Relaxed structures from a DFT study of As on B's site in BN (F-43m)

They can include metastable forms, forms that only their symmetry keeps from distorting, and reference structures, such as a clean host or a free molecule. Many lattices were held, and may come from another functional.

A supercell with the defect (1 As, 31 B and 32 N atoms, charge +1, net moment 1 μB), relaxed in r2SCAN:
64
Lattice="0 7.2267 0 -7.2267 0 0 0 0 7.2267" pbc="T T T"
B -3.621 3.62 0.001
B -5.398 5.398 0.016
As -0.118 0.118 0.118
N -2.71 0.895 0.896
N -4.489 2.734 0.906
N -0.896 2.71 0.896
N -6.319 4.505 0.908
N -2.735 4.489 0.906
N -4.506 6.318 0.908
N -6.116 1.024 1.024
N -1.024 6.116 1.024
B -7.211 1.847 1.847
B -3.602 1.811 1.811
B -5.408 3.617 1.816
B -1.811 3.602 1.811
B -3.618 5.408 1.816
B -1.847 7.211 1.847
B -7.225 5.344 1.856
B -5.344 7.225 1.856
N -4.489 0.905 2.735
N -0.896 0.895 2.71
N -6.316 2.731 2.732
N -2.707 2.707 2.707
N -4.518 4.517 2.717
N -0.906 4.489 2.735
N -6.321 6.321 2.706
N -2.732 6.316 2.732
B -3.621 0 3.621
B -5.408 1.815 3.618
B -1.811 1.811 3.602
B -3.615 3.614 3.614
B -0.001 3.62 3.621
B -5.418 5.418 3.619
B -1.816 5.408 3.618
B -7.224 7.223 3.609
N -6.319 0.908 4.506
N -2.735 0.905 4.489
N -4.518 2.716 4.518
N -0.906 2.734 4.489
N -6.326 4.519 4.519
N -2.717 4.517 4.518
N -4.52 6.326 4.519
N -0.908 6.318 4.506
B -7.225 1.855 5.344
B -1.856 7.225 5.344
B -5.398 0.015 5.398
B -3.618 1.815 5.408
B -5.418 3.619 5.418
B -1.816 3.617 5.408
B -3.619 5.418 5.418
B -0.016 5.398 5.398
N -1.024 1.024 6.116
N -4.506 0.908 6.319
N -6.321 2.706 6.321
N -2.732 2.731 6.316
N -4.52 4.519 6.326
N -0.908 4.505 6.319
N -6.288 6.287 6.288
N -2.706 6.321 6.321
B -1.847 1.847 7.211
B -5.344 1.855 7.225
B -7.224 3.609 7.224
B -1.856 5.344 7.225
B -3.609 7.223 7.224

A supercell with the defect (1 As, 107 B and 108 N atoms, charge +1, net moment 1 μB), relaxed in r2SCAN:
216
Lattice="0 10.84 0 -10.84 0 0 0 0 10.84" pbc="T T T"
B -7.21 0.001 0
B -7.204 3.634 -0.001
B -9.028 5.42 -0.001
B -5.422 5.422 -0.001
B -7.22 7.22 0.002
B -3.634 7.204 -0.001
B 0 7.211 0
B -9.005 9.005 0.019
B -5.42 9.028 -0.001
As -0.116 0.116 0.116
N -6.317 0.905 0.905
N -2.712 0.894 0.894
N -8.089 2.747 0.906
N -4.516 2.711 0.902
N -0.894 2.712 0.894
N -9.932 4.517 0.903
N -6.313 4.524 0.904
N -2.711 4.515 0.902
N -8.125 6.32 0.905
N -4.524 6.313 0.904
N -0.905 6.317 0.905
N -9.933 8.114 0.911
N -6.32 8.125 0.905
N -2.747 8.089 0.906
N -8.114 9.933 0.911
N -4.518 9.931 0.903
N -9.722 1.027 1.028
N -1.028 9.723 1.028
B -7.201 1.817 1.817
B -3.618 1.808 1.808
B -9.019 3.632 1.814
B -5.414 3.617 1.808
B -1.808 3.618 1.808
B -10.838 5.416 1.81
B -7.219 5.421 1.81
B -3.617 5.414 1.808
B -9.023 7.212 1.815
B -5.421 7.219 1.81
B -1.817 7.201 1.817
B -7.212 9.023 1.815
B -3.632 9.019 1.814
B -5.416 10.838 1.81
B -10.822 1.851 1.852
B -10.838 8.949 1.864
B -8.948 10.839 1.864
B -1.852 10.822 1.852
N -8.089 0.906 2.747
N -4.516 0.902 2.711
N -0.894 0.894 2.712
N -9.926 2.735 2.735
N -6.313 2.715 2.715
N -2.706 2.706 2.706
N -8.122 4.522 2.715
N -4.515 4.514 2.711
N -0.902 4.515 2.711
N -9.933 6.316 2.715
N -6.322 6.322 2.713
N -2.715 6.313 2.715
N -8.125 8.125 2.714
N -4.522 8.122 2.715
N -0.906 8.089 2.747
N -9.932 9.932 2.711
N -6.316 9.933 2.715
N -2.735 9.926 2.735
B -7.204 0 3.634
B -9.019 1.814 3.632
B -5.414 1.809 3.617
B -1.808 1.808 3.618
B -10.835 3.627 3.627
B -7.22 3.618 3.617
B -3.613 3.613 3.613
B -9.028 5.421 3.62
B -5.419 5.419 3.616
B -1.808 5.414 3.617
B -7.223 7.223 3.619
B -3.617 7.22 3.617
B 0.001 7.204 3.634
B -9.024 9.024 3.623
B -5.421 9.028 3.62
B -1.814 9.019 3.632
B -10.835 10.835 3.623
B -3.627 10.836 3.627
N -9.932 0.903 4.518
N -6.313 0.904 4.524
N -2.711 0.902 4.516
N -8.122 2.715 4.522
N -4.515 2.711 4.515
N -0.902 2.711 4.516
N -9.933 4.523 4.523
N -6.321 4.518 4.518
N -2.711 4.514 4.515
N -8.128 6.324 4.52
N -4.518 6.321 4.518
N -0.904 6.313 4.524
N -9.934 8.125 4.521
N -6.324 8.127 4.52
N -2.715 8.122 4.522
N -8.125 9.934 4.521
N -4.523 9.933 4.523
N -0.903 9.931 4.518
B -9.028 -0.001 5.419
B -5.422 0 5.422
B -10.838 1.81 5.416
B -7.219 1.81 5.421
B -3.617 1.809 5.414
B -9.028 3.62 5.421
B -5.419 3.616 5.419
B -1.808 3.617 5.414
B -7.224 5.422 5.422
B -3.616 5.419 5.419
B 0.001 5.422 5.422
B -9.03 7.225 5.424
B -5.422 7.225 5.422
B -1.81 7.219 5.421
B -7.225 9.03 5.424
B -3.62 9.028 5.421
B 0.001 9.028 5.42
B -1.81 10.838 5.416
N -8.125 0.905 6.32
N -4.524 0.904 6.313
N -0.905 0.905 6.317
N -9.933 2.715 6.316
N -6.322 2.713 6.322
N -2.715 2.715 6.313
N -8.128 4.52 6.324
N -4.518 4.518 6.321
N -0.904 4.524 6.313
N -9.936 6.324 6.324
N -6.325 6.324 6.325
N -2.713 6.322 6.322
N -8.131 8.13 6.327
N -4.52 8.127 6.324
N -0.905 8.125 6.32
N -9.936 9.936 6.321
N -6.324 9.936 6.324
N -2.715 9.933 6.316
B -7.22 0.003 7.22
B -3.634 0 7.204
B 0 0.001 7.21
B -9.023 1.815 7.212
B -5.421 1.81 7.219
B -1.817 1.817 7.201
B -7.223 3.619 7.223
B -3.617 3.618 7.22
B 0.001 3.634 7.204
B -9.03 5.424 7.225
B -5.422 5.422 7.224
B -1.81 5.421 7.219
B -7.227 7.227 7.227
B -3.619 7.223 7.223
B -0.002 7.22 7.22
B -9.033 9.033 7.222
B -5.424 9.03 7.225
B -1.815 9.023 7.212
N -9.933 0.911 8.114
N -6.32 0.905 8.125
N -2.747 0.906 8.089
N -8.125 2.714 8.125
N -4.522 2.715 8.122
N -0.906 2.747 8.089
N -9.934 4.521 8.125
N -6.324 4.52 8.128
N -2.715 4.522 8.122
N -8.131 6.327 8.131
N -4.52 6.324 8.128
N -0.905 6.32 8.125
N -9.941 8.126 8.126
N -6.327 8.13 8.131
N -2.714 8.125 8.125
N -8.126 9.941 8.126
N -4.521 9.934 8.125
N -0.911 9.933 8.114
B -10.839 1.864 8.949
B -1.864 10.839 8.948
B -9.005 0.019 9.005
B -5.419 -0.001 9.028
B -7.212 1.815 9.023
B -3.632 1.814 9.019
B -9.024 3.623 9.024
B -5.421 3.62 9.028
B -1.814 3.632 9.019
B -7.225 5.424 9.03
B -3.62 5.421 9.028
B 0.001 5.42 9.028
B -9.033 7.222 9.033
B -5.424 7.225 9.03
B -1.815 7.212 9.023
B -7.222 9.033 9.033
B -3.623 9.024 9.024
B -0.019 9.005 9.005
N -1.028 1.027 9.722
N -8.114 0.911 9.933
N -4.518 0.903 9.932
N -9.932 2.71 9.932
N -6.316 2.715 9.933
N -2.735 2.735 9.926
N -8.125 4.521 9.934
N -4.523 4.523 9.933
N -0.903 4.517 9.932
N -9.936 6.321 9.936
N -6.324 6.324 9.936
N -2.715 6.316 9.933
N -8.126 8.126 9.941
N -4.521 8.125 9.934
N -0.911 8.114 9.933
N -9.897 9.898 9.897
N -6.321 9.936 9.936
N -2.711 9.932 9.932
B -5.416 1.81 10.838
B -8.949 1.864 10.839
B -1.852 1.851 10.822
B -10.835 3.623 10.835
B -3.627 3.627 10.835
B -1.81 5.416 10.838
B -1.864 8.949 10.838
B -3.623 10.835 10.835

A supercell with the defect (1 As, 31 B and 32 N atoms, charge +1, net moment 1 μB), relaxed in HSE06 with r2SCAN's correction to the forces for the k-mesh:
64
Lattice="0 7.1949 0 -7.1949 0 0 0 0 7.1949" pbc="T T T"
B -5.372 5.374 0.012
As -0.116 0.119 0.116
N -2.698 0.889 0.891
N -4.468 2.72 0.901
N -0.891 2.696 0.891
N -6.29 4.483 0.903
N -2.721 4.466 0.901
N -4.485 6.288 0.903
N -6.09 1.016 1.018
N -1.017 6.088 1.017
B -7.177 1.837 1.835
B -3.584 1.802 1.8
B -5.381 3.6 1.805
B -1.8 3.586 1.8
B -7.189 5.32 1.844
B -3.598 5.383 1.804
B -5.318 7.191 1.845
B -1.835 7.179 1.835
N -4.468 0.899 2.721
N -0.891 0.889 2.698
N -6.287 2.717 2.719
N -2.694 2.692 2.694
N -4.496 4.495 2.703
N -0.901 4.466 2.721
N -6.292 6.29 2.693
N -2.719 6.285 2.719
B -5.381 1.806 3.598
B -1.8 1.802 3.584
B -7.192 3.604 3.602
B -3.595 3.597 3.595
B -5.391 5.393 3.6
B -1.804 5.383 3.598
B -7.189 7.191 3.591
B -3.602 7.194 3.602
N -6.29 0.901 4.485
N -2.721 0.899 4.468
N -4.496 2.702 4.496
N -0.901 2.72 4.468
N -6.297 4.496 4.498
N -2.703 4.495 4.496
N -4.498 6.295 4.498
N -0.903 6.288 4.485
B -7.189 1.846 5.318
B -1.845 7.191 5.318
B -5.372 0.014 5.372
B -3.598 1.806 5.381
B -5.391 3.602 5.391
B -1.805 3.6 5.381
B -3.6 5.393 5.391
B -0.012 5.374 5.372
N -1.018 1.016 6.09
N -4.485 0.901 6.29
N -6.292 2.691 6.292
N -2.719 2.717 6.287
N -4.498 4.496 6.297
N -0.903 4.483 6.29
N -6.26 6.257 6.26
N -2.693 6.29 6.292
B -5.318 1.846 7.189
B -1.835 1.837 7.177
B -7.189 3.593 7.189
B -3.602 3.604 7.192
B -1.844 5.32 7.189
B -3.591 7.191 7.189

A supercell with the defect (1 As, 31 B and 32 N atoms, charge +1, net moment 1 μB), relaxed in PBEsol with r2SCAN's correction to the forces for the k-mesh:
64
Lattice="0 7.2134 0 -7.2134 0 0 0 0 7.2134" pbc="T T T"
B -5.385 5.387 0.013
As -0.114 0.116 0.114
N -2.703 0.891 0.893
N -4.479 2.728 0.904
N -0.893 2.701 0.893
N -6.306 4.494 0.905
N -2.73 4.477 0.904
N -4.496 6.304 0.905
N -6.098 1.025 1.028
N -1.028 6.097 1.028
B -7.195 1.843 1.841
B -3.593 1.806 1.804
B -5.395 3.61 1.809
B -1.804 3.595 1.804
B -7.207 5.333 1.85
B -3.608 5.397 1.809
B -1.841 7.197 1.841
B -5.331 7.209 1.85
N -4.479 0.901 2.73
N -0.893 0.891 2.703
N -6.303 2.725 2.727
N -2.701 2.699 2.701
N -4.508 4.506 2.711
N -0.904 4.477 2.73
N -6.308 6.306 2.7
N -2.727 6.301 2.727
B -5.394 1.811 3.608
B -1.804 1.806 3.593
B -7.21 3.614 3.612
B -3.604 3.606 3.604
B -5.405 5.407 3.609
B -1.809 5.397 3.608
B -7.207 7.209 3.6
B -3.612 7.212 3.612
N -6.306 0.903 4.496
N -2.73 0.901 4.479
N -4.508 2.709 4.508
N -0.904 2.728 4.479
N -6.313 4.508 4.51
N -2.711 4.506 4.508
N -4.51 6.311 4.51
N -0.905 6.304 4.496
B -7.207 1.852 5.331
B -1.85 7.209 5.331
B -5.385 0.015 5.385
B -3.608 1.811 5.394
B -5.405 3.611 5.405
B -1.809 3.61 5.395
B -3.609 5.407 5.405
B -0.013 5.387 5.385
N -1.028 1.025 6.098
N -4.496 0.903 6.306
N -6.308 2.697 6.308
N -2.727 2.725 6.303
N -4.51 4.508 6.313
N -0.905 4.494 6.306
N -6.27 6.269 6.27
N -2.7 6.306 6.308
B -1.841 1.843 7.195
B -5.331 1.852 7.207
B -7.207 3.602 7.207
B -3.612 3.614 7.21
B -1.85 5.333 7.207
B -3.6 7.209 7.207
